Relaxed structures: Na3HF2

In Na3HF2, every Na atom was replaced by Li, K, Ag or Cs. Each began in the structure of Na3HF2, and the atoms and the lattice relaxed within its symmetry.

Na3HF2 (P-3m1), relaxed in LDA (our DFT code):
{"group": "P-3m1", "cell": {"a": 3.221, "c": 7.89}, "sites": [["F", "2d", "1/3", "2/3", 0.8368], ["H", "1b", 0, 0, 0.5], ["Na", "1a", 0, 0, 0], ["Na", "2d", "1/3", "2/3", 0.3277]]}

Na3HF2 (P-3m1), relaxed in MS0 (VASP):
{"group": "P-3m1", "cell": {"a": 3.284, "c": 8.043}, "sites": [["F", "2d", "1/3", "2/3", 0.8373], ["H", "1b", 0, 0, 0.5], ["Na", "1a", 0, 0, 0], ["Na", "2d", "1/3", "2/3", 0.3264]]}

Li3HF2 (P-3m1), relaxed in r2SCAN (our DFT code):
{"group": "P-3m1", "cell": {"a": 2.824, "c": 6.956}, "sites": [["F", "2d", "1/3", "2/3", 0.8347], ["H", "1b", 0, 0, 0.5], ["Li", "1a", 0, 0, 0], ["Li", "2d", "1/3", "2/3", 0.3309]]}

Li3HF2 (P-3m1), relaxed in PBEsol (VASP):
{"group": "P-3m1", "cell": {"a": 2.826, "c": 6.958}, "sites": [["F", "2d", "1/3", "2/3", 0.834], ["H", "1b", 0, 0, 0.5], ["Li", "1a", 0, 0, 0], ["Li", "2d", "1/3", "2/3", 0.3317]]}

Li3HF2 (P-3m1), relaxed in LDA (our DFT code):
{"group": "P-3m1", "cell": {"a": 2.765, "c": 6.816}, "sites": [["F", "2d", "1/3", "2/3", 0.8346], ["H", "1b", 0, 0, 0.5], ["Li", "1a", 0, 0, 0], ["Li", "2d", "1/3", "2/3", 0.3307]]}

Li3HF2 (P-3m1), relaxed in MS0 (VASP):
{"group": "P-3m1", "cell": {"a": 2.798, "c": 6.888}, "sites": [["F", "2d", "1/3", "2/3", 0.8346], ["H", "1b", 0, 0, 0.5], ["Li", "1a", 0, 0, 0], ["Li", "2d", "1/3", "2/3", 0.3301]]}

Li3HF2 (P-3m1), relaxed in rev-vdW-DF2 (CP2K):
{"group": "P-3m1", "cell": {"a": 2.868, "c": 7.054}, "sites": [["F", "2d", "1/3", "2/3", 0.834], ["H", "1b", 0, 0, 0.5], ["Li", "1a", 0, 0, 0], ["Li", "2d", "1/3", "2/3", 0.3329]]}

K3HF2 (P-3m1), relaxed in PBEsol (VASP):
{"group": "P-3m1", "cell": {"a": 3.809, "c": 9.344}, "sites": [["F", "2d", "1/3", "2/3", 0.838], ["H", "1b", 0, 0, 0.5], ["K", "1a", 0, 0, 0], ["K", "2d", "1/3", "2/3", 0.3242]]}

K3HF2 (P-3m1), relaxed in LDA (our DFT code):
{"group": "P-3m1", "cell": {"a": 3.71, "c": 9.091}, "sites": [["F", "2d", "1/3", "2/3", 0.8389], ["H", "1b", 0, 0, 0.5], ["K", "1a", 0, 0, 0], ["K", "2d", "1/3", "2/3", 0.3226]]}

K3HF2 (P-3m1), relaxed in MS0 (VASP):
{"group": "P-3m1", "cell": {"a": 3.843, "c": 9.419}, "sites": [["F", "2d", "1/3", "2/3", 0.8384], ["H", "1b", 0, 0, 0.5], ["K", "1a", 0, 0, 0], ["K", "2d", "1/3", "2/3", 0.3237]]}

K3HF2 (P-3m1), relaxed in rev-vdW-DF2 (CP2K):
{"group": "P-3m1", "cell": {"a": 3.844, "c": 9.416}, "sites": [["F", "2d", "1/3", "2/3", 0.8376], ["H", "1b", 0, 0, 0.5], ["K", "1a", 0, 0, 0], ["K", "2d", "1/3", "2/3", 0.3249]]}

Ag3HF2 (P-3m1), unstable to distortion according to a learned potential, relaxed in PBEsol (VASP):
{"group": "P-3m1", "cell": {"a": 3.083, "c": 9.026}, "sites": [["Ag", "1a", 0, 0, 0], ["Ag", "2d", "1/3", "2/3", 0.3783], ["F", "2d", "1/3", "2/3", 0.8103], ["H", "1b", 0, 0, 0.5]]}

Ag3HF2 (P-3m1), unstable to distortion according to a learned potential, relaxed in LDA (our DFT code):
{"group": "P-3m1", "cell": {"a": 3.019, "c": 8.973}, "sites": [["Ag", "1a", 0, 0, 0], ["Ag", "2d", "1/3", "2/3", 0.3772], ["F", "2d", "1/3", "2/3", 0.8106], ["H", "1b", 0, 0, 0.5]]}

Ag3HF2 (P-3m1), unstable to distortion according to a learned potential, relaxed in MS0 (VASP):
{"group": "P-3m1", "cell": {"a": 3.183, "c": 8.915}, "sites": [["Ag", "1a", 0, 0, 0], ["Ag", "2d", "1/3", "2/3", 0.3804], ["F", "2d", "1/3", "2/3", 0.8119], ["H", "1b", 0, 0, 0.5]]}

Ag3HF2 (P-3m1), unstable to distortion according to a learned potential, relaxed in rev-vdW-DF2 (CP2K):
{"group": "P-3m1", "cell": {"a": 3.184, "c": 8.983}, "sites": [["Ag", "1a", 0, 0, 0], ["Ag", "2d", "1/3", "2/3", 0.3771], ["F", "2d", "1/3", "2/3", 0.8132], ["H", "1b", 0, 0, 0.5]]}

Cs3HF2 (P-3m1), relaxed in LDA (our DFT code):
{"group": "P-3m1", "cell": {"a": 4.16, "c": 10.265}, "sites": [["Cs", "1a", 0, 0, 0], ["Cs", "2d", "1/3", "2/3", 0.3218], ["F", "2d", "1/3", "2/3", 0.839], ["H", "1b", 0, 0, 0.5]]}

Cs3HF2 (P-3m1), relaxed in MS0 (VASP):
{"group": "P-3m1", "cell": {"a": 4.344, "c": 10.687}, "sites": [["Cs", "1a", 0, 0, 0], ["Cs", "2d", "1/3", "2/3", 0.3218], ["F", "2d", "1/3", "2/3", 0.8391], ["H", "1b", 0, 0, 0.5]]}

Cs3HF2 (P-3m1), relaxed in rev-vdW-DF2 (CP2K):
{"group": "P-3m1", "cell": {"a": 4.34, "c": 10.679}, "sites": [["Cs", "1a", 0, 0, 0], ["Cs", "2d", "1/3", "2/3", 0.323], ["F", "2d", "1/3", "2/3", 0.8378], ["H", "1b", 0, 0, 0.5]]}

Ag3HF2 (P-3m1), held on the lattice of Na3HF2, relaxed in r2SCAN (our DFT code):
{"group": "P-3m1", "cell": {"a": 3.287, "c": 8.057}, "sites": [["Ag", "1a", 0, 0, 0], ["Ag", "2d", "1/3", "2/3", 0.3767], ["F", "2d", "1/3", "2/3", 0.8161], ["H", "1b", 0, 0, 0.5]]}

Ag3HF2 (P-3m1), held on the lattice of Na3HF2, relaxed in PBEsol (VASP):
{"group": "P-3m1", "cell": {"a": 3.305, "c": 8.095}, "sites": [["Ag", "1a", 0, 0, 0], ["Ag", "2d", "1/3", "2/3", 0.3786], ["F", "2d", "1/3", "2/3", 0.8148], ["H", "1b", 0, 0, 0.5]]}

Ag3HF2 (P-3m1), held on the lattice of Na3HF2, relaxed in LDA (our DFT code):
{"group": "P-3m1", "cell": {"a": 3.221, "c": 7.89}, "sites": [["Ag", "1a", 0, 0, 0], ["Ag", "2d", "1/3", "2/3", 0.3766], ["F", "2d", "1/3", "2/3", 0.8152], ["H", "1b", 0, 0, 0.5]]}

Ag3HF2 (P-3m1), held on the lattice of Na3HF2, relaxed in MS0 (VASP):
{"group": "P-3m1", "cell": {"a": 3.284, "c": 8.041}, "sites": [["Ag", "1a", 0, 0, 0], ["Ag", "2d", "1/3", "2/3", 0.379], ["F", "2d", "1/3", "2/3", 0.8154], ["H", "1b", 0, 0, 0.5]]}

Ag3HF2 (P-3m1), held on the lattice of Na3HF2, relaxed in rev-vdW-DF2 (CP2K):
{"group": "P-3m1", "cell": {"a": 3.34, "c": 8.184}, "sites": [["Ag", "1a", 0, 0, 0], ["Ag", "2d", "1/3", "2/3", 0.3775], ["F", "2d", "1/3", "2/3", 0.8152], ["H", "1b", 0, 0, 0.5]]}
